Relaxed structures: ZnAl2O4

In ZnAl2O4, one Al atom in 8 was replaced by Ag, Pt or Bi. All runs used one cell of 28 atoms, in which the atoms and the lattice relaxed.

ZnAl2O4 (started in Fd-3m), relaxed in BEEF-vdW (VASP):
{"group": "I4_1/amd", "origin": 2, "cell": {"a": 5.793, "c": 8.191}, "sites": [["Al", "8c", 0, 0, 0], ["O", "16h", 0, 0.0294, 0.7647], ["Zn", "4b", 0, 0.25, 0.375]]}

Ag substituting for Al in ZnAl2O4 (Fd-3m), 1 in 8, spin-polarized, relaxed in HSE06 (our DFT code):
{"group": "P2/m", "cell": {"a": 5.82, "b": 5.745, "c": 8.167, "beta": 91.2}, "sites": [["Ag", "1c", 0, 0, 0.5], ["Al", "1b", 0, 0.5, 0], ["Al", "1e", 0.5, 0.5, 0], ["Al", "1g", 0.5, 0, 0.5], ["Al", "4o", 0.2602, 0.2514, 0.2448], ["O", "2m", 0.0474, 0, 0.241], ["O", "2m", 0.4805, 0, 0.263], ["O", "2n", 0.0339, 0.5, 0.2347], ["O", "2n", 0.4774, 0.5, 0.2306], ["O", "4o", 0.2516, 0.2814, 0.0125], ["O", "4o", 0.2745, 0.2365, 0.4771], ["Zn", "2m", 0.2494, 0, 0.8779], ["Zn", "2n", 0.2449, 0.5, 0.6294]]}

Ag substituting for Al in ZnAl2O4 (Fd-3m), 1 in 8, spin-polarized, relaxed in PBEsol (our DFT code):
{"group": "P2/m", "cell": {"a": 5.816, "b": 5.749, "c": 8.187, "beta": 91.19}, "sites": [["Ag", "1c", 0, 0, 0.5], ["Al", "1b", 0, 0.5, 0], ["Al", "1e", 0.5, 0.5, 0], ["Al", "1g", 0.5, 0, 0.5], ["Al", "4o", 0.2602, 0.2513, 0.2448], ["O", "2m", 0.0473, 0, 0.2389], ["O", "2m", 0.4814, 0, 0.2628], ["O", "2n", 0.0333, 0.5, 0.2352], ["O", "2n", 0.4786, 0.5, 0.2308], ["O", "4o", 0.2516, 0.2807, 0.012], ["O", "4o", 0.2762, 0.2383, 0.4778], ["Zn", "2m", 0.2493, 0, 0.8775], ["Zn", "2n", 0.2441, 0.5, 0.6297]]}

Ag substituting for Al in ZnAl2O4 (Fd-3m), 1 in 8, spin-polarized, relaxed in r2SCAN (our DFT code):
{"group": "P2/m", "cell": {"a": 5.821, "b": 5.743, "c": 8.169, "beta": 91.29}, "sites": [["Ag", "1c", 0, 0, 0.5], ["Al", "1b", 0, 0.5, 0], ["Al", "1e", 0.5, 0.5, 0], ["Al", "1g", 0.5, 0, 0.5], ["Al", "4o", 0.2607, 0.2515, 0.2446], ["O", "2m", 0.0481, 0, 0.2391], ["O", "2m", 0.4813, 0, 0.2629], ["O", "2n", 0.034, 0.5, 0.2347], ["O", "2n", 0.4783, 0.5, 0.2307], ["O", "4o", 0.2518, 0.2812, 0.0121], ["O", "4o", 0.2759, 0.2382, 0.4768], ["Zn", "2m", 0.2492, 0, 0.8774], ["Zn", "2n", 0.2436, 0.5, 0.6294]]}

Ag substituting for Al in ZnAl2O4 (Fd-3m), 1 in 8, spin-polarized, relaxed in BEEF-vdW (VASP):
{"group": "P2/m", "cell": {"a": 5.907, "b": 5.826, "c": 8.293, "beta": 91.34}, "sites": [["Ag", "1c", 0, 0, 0.5], ["Al", "1b", 0, 0.5, 0], ["Al", "1e", 0.5, 0.5, 0], ["Al", "1g", 0.5, 0, 0.5], ["Al", "4o", 0.2612, 0.2514, 0.2442], ["O", "2m", 0.0509, 0, 0.2379], ["O", "2m", 0.4809, 0, 0.2633], ["O", "2n", 0.0352, 0.5, 0.234], ["O", "2n", 0.4775, 0.5, 0.2296], ["O", "4o", 0.2519, 0.2824, 0.0126], ["O", "4o", 0.2779, 0.2379, 0.4756], ["Zn", "2m", 0.2489, 0, 0.8776], ["Zn", "2n", 0.2437, 0.5, 0.6294]]}

Pt substituting for Al in ZnAl2O4 (Fd-3m), 1 in 8, spin-polarized, relaxed in HSE06 (our DFT code):
28
Lattice="4.0994 0.0582 4.1592 4.0344 -0.0145 -4.0931 0.0432 8.1236 0.0729" pbc="T T T"
Zn 4.046 4.061 -4.041
Pt 5.049 1.021 -3.03
O 2.926 5.167 -2.878
O 5.216 3.048 -2.799
Zn 2.039 2.063 -2.001
Zn 6.096 6.104 -1.945
O 2.94 7.002 -1.092
O 7.033 2.988 -1.037
Al 7.099 1.05 -0.95
Al 5.106 3.093 -0.873
Al 3.054 5.09 -0.947
O 5.244 1.24 -0.806
O 3.167 3.178 -0.801
O 4.97 4.995 -0.797
O 7.208 7.236 -0.79
Zn 4.068 8.117 0.107
O 0.891 7.132 0.906
O 7.161 0.905 0.956
O 4.994 3.253 1.032
O 3.182 5.013 0.985
Al 3.094 3.123 1.14
Al 5.103 5.119 1.133
Al 7.113 7.116 1.126
O 3.003 1.209 1.238
O 5.213 6.985 1.234
O 4.919 0.875 2.999
O 5.237 5.244 3.063
Al 5.101 7.145 3.139

Pt substituting for Al in ZnAl2O4 (Fd-3m), 1 in 8, spin-polarized, relaxed in PBEsol (our DFT code):
28
Lattice="4.1003 0.0572 4.1549 4.0406 -0.0133 -4.0941 0.0432 8.1397 0.0706" pbc="T T T"
Zn 4.05 4.067 -4.045
Pt 5.056 1.024 -3.032
O 2.933 5.176 -2.883
O 5.221 3.065 -2.807
Zn 2.048 2.071 -1.996
Zn 6.105 6.12 -1.949
O 2.945 7.017 -1.09
Al 7.106 1.053 -0.954
O 7.041 2.993 -1.038
Al 5.111 3.1 -0.88
Al 3.057 5.1 -0.95
O 5.244 1.238 -0.803
O 3.169 3.183 -0.809
O 4.979 5.008 -0.805
O 7.214 7.252 -0.8
Zn 4.066 8.13 0.097
O 0.893 7.136 0.907
O 7.157 0.909 0.956
O 5.001 3.255 1.031
O 3.181 5.025 0.984
Al 3.096 3.127 1.134
Al 5.107 5.129 1.128
Al 7.119 7.131 1.121
O 3.014 1.209 1.229
O 5.213 7.003 1.225
O 4.927 0.881 2.988
O 5.236 5.25 3.061
Al 5.104 7.158 3.135

Pt substituting for Al in ZnAl2O4 (Fd-3m), 1 in 8, spin-polarized, relaxed in r2SCAN (our DFT code):
28
Lattice="4.1007 0.0638 4.1593 4.0322 -0.0149 -4.0898 0.0482 8.1272 0.0788" pbc="T T T"
Zn 4.047 4.059 -4.034
Pt 5.048 1.022 -3.026
O 2.928 5.167 -2.873
O 5.22 3.065 -2.789
Zn 2.046 2.066 -1.99
Zn 6.098 6.113 -1.938
O 2.942 7.005 -1.087
O 7.037 2.992 -1.027
Al 7.098 1.054 -0.946
Al 5.109 3.099 -0.865
Al 3.056 5.093 -0.941
O 5.243 1.244 -0.793
O 3.17 3.182 -0.796
O 4.974 5.002 -0.792
O 7.208 7.244 -0.786
Zn 4.066 8.121 0.107
O 0.892 7.122 0.906
O 7.149 0.908 0.959
O 4.999 3.258 1.04
O 3.184 5.02 0.991
Al 3.099 3.129 1.145
Al 5.106 5.125 1.138
Al 7.114 7.122 1.131
O 3.015 1.215 1.239
O 5.214 6.993 1.237
O 4.922 0.879 2.991
O 5.239 5.249 3.068
Al 5.104 7.151 3.142

Pt substituting for Al in ZnAl2O4 (Fd-3m), 1 in 8, spin-polarized, relaxed in BEEF-vdW (VASP):
28
Lattice="4.1578 0.0632 4.2176 4.0913 -0.0144 -4.15 0.0481 8.247 0.0777" pbc="T T T"
Zn 4.105 4.122 -4.096
Pt 5.121 1.038 -3.071
O 2.964 5.249 -2.913
O 5.303 3.116 -2.826
Zn 2.071 2.097 -2.018
Zn 6.186 6.2 -1.969
O 2.98 7.103 -1.108
Al 7.2 1.069 -0.962
O 7.134 3.031 -1.05
Al 3.1 5.169 -0.957
Al 5.182 3.146 -0.882
O 5.325 1.27 -0.811
O 3.22 3.234 -0.806
O 5.04 5.07 -0.801
O 7.314 7.354 -0.797
Zn 4.128 8.24 0.104
O 0.896 7.221 0.911
O 7.252 0.913 0.965
O 5.065 3.311 1.047
O 3.235 5.088 0.998
Al 7.216 7.225 1.143
Al 3.141 3.176 1.16
Al 5.179 5.2 1.152
O 3.057 1.24 1.261
O 5.292 7.09 1.256
O 4.984 0.883 3.037
O 5.317 5.33 3.104
Al 5.175 7.254 3.185

Bi substituting for Al in ZnAl2O4 (Fd-3m), 1 in 8, relaxed in HSE06 (our DFT code):
{"group": "P2/m", "cell": {"a": 5.945, "b": 5.792, "c": 8.229, "beta": 92.25}, "sites": [["Al", "1b", 0, 0.5, 0], ["Al", "1e", 0.5, 0.5, 0], ["Al", "1g", 0.5, 0, 0.5], ["Al", "4o", 0.2687, 0.2526, 0.2393], ["Bi", "1c", 0, 0, 0.5], ["O", "2m", 0.0615, 0, 0.2257], ["O", "2m", 0.4894, 0, 0.2621], ["O", "2n", 0.0367, 0.5, 0.2339], ["O", "2n", 0.4803, 0.5, 0.2265], ["O", "4o", 0.2538, 0.2847, 0.0105], ["O", "4o", 0.2881, 0.2447, 0.4702], ["Zn", "2m", 0.2438, 0, 0.883], ["Zn", "2n", 0.2521, 0.5, 0.6281]]}

Bi substituting for Al in ZnAl2O4 (Fd-3m), 1 in 8, relaxed in PBEsol (our DFT code):
{"group": "P2/m", "cell": {"a": 5.945, "b": 5.795, "c": 8.237, "beta": 92.23}, "sites": [["Al", "1b", 0, 0.5, 0], ["Al", "1e", 0.5, 0.5, 0], ["Al", "1g", 0.5, 0, 0.5], ["Al", "4o", 0.2685, 0.2526, 0.2397], ["Bi", "1c", 0, 0, 0.5], ["O", "2m", 0.0602, 0, 0.2248], ["O", "2m", 0.4891, 0, 0.262], ["O", "2n", 0.0361, 0.5, 0.2344], ["O", "2n", 0.4815, 0.5, 0.2271], ["O", "4o", 0.2537, 0.284, 0.01], ["O", "4o", 0.2887, 0.2467, 0.4709], ["Zn", "2m", 0.2447, 0, 0.8821], ["Zn", "2n", 0.2492, 0.5, 0.629]]}

Bi substituting for Al in ZnAl2O4 (Fd-3m), 1 in 8, relaxed in r2SCAN (our DFT code):
{"group": "P2/m", "cell": {"a": 5.946, "b": 5.788, "c": 8.227, "beta": 92.34}, "sites": [["Al", "1b", 0, 0.5, 0], ["Al", "1e", 0.5, 0.5, 0], ["Al", "1g", 0.5, 0, 0.5], ["Al", "4o", 0.2692, 0.2526, 0.2393], ["Bi", "1c", 0, 0, 0.5], ["O", "2m", 0.0618, 0, 0.2247], ["O", "2m", 0.4897, 0, 0.262], ["O", "2n", 0.037, 0.5, 0.2339], ["O", "2n", 0.4812, 0.5, 0.2268], ["O", "4o", 0.2539, 0.2844, 0.0102], ["O", "4o", 0.2889, 0.2457, 0.4702], ["Zn", "2m", 0.2439, 0, 0.8823], ["Zn", "2n", 0.25, 0.5, 0.6284]]}

Bi substituting for Al in ZnAl2O4 (Fd-3m), 1 in 8, relaxed in BEEF-vdW (VASP):
{"group": "P2/m", "cell": {"a": 6.03, "b": 5.874, "c": 8.344, "beta": 92.26}, "sites": [["Al", "1b", 0, 0.5, 0], ["Al", "1e", 0.5, 0.5, 0], ["Al", "1g", 0.5, 0, 0.5], ["Al", "4o", 0.2688, 0.2525, 0.2393], ["Bi", "1c", 0, 0, 0.5], ["O", "2m", 0.0625, 0, 0.2256], ["O", "2m", 0.4881, 0, 0.2625], ["O", "2n", 0.0378, 0.5, 0.2331], ["O", "2n", 0.4796, 0.5, 0.2262], ["O", "4o", 0.254, 0.2853, 0.0109], ["O", "4o", 0.2887, 0.2442, 0.4697], ["Zn", "2m", 0.2441, 0, 0.8825], ["Zn", "2n", 0.2512, 0.5, 0.6283]]}

Bi substituting for Al in ZnAl2O4 (Fd-3m), 1 in 8, relaxed in LDA (CP2K):
{"group": "P2/m", "cell": {"a": 5.896, "b": 5.738, "c": 8.158, "beta": 92.34}, "sites": [["Al", "1b", 0, 0.5, 0], ["Al", "1e", 0.5, 0.5, 0], ["Al", "1g", 0.5, 0, 0.5], ["Al", "4o", 0.2696, 0.2527, 0.2393], ["Bi", "1c", 0, 0, 0.5], ["O", "2m", 0.0621, 0, 0.2236], ["O", "2m", 0.4896, 0, 0.2621], ["O", "2n", 0.0369, 0.5, 0.2342], ["O", "2n", 0.4818, 0.5, 0.2269], ["O", "4o", 0.254, 0.2843, 0.01], ["O", "4o", 0.29, 0.247, 0.4703], ["Zn", "2m", 0.2444, 0, 0.8817], ["Zn", "2n", 0.2476, 0.5, 0.6292]]}
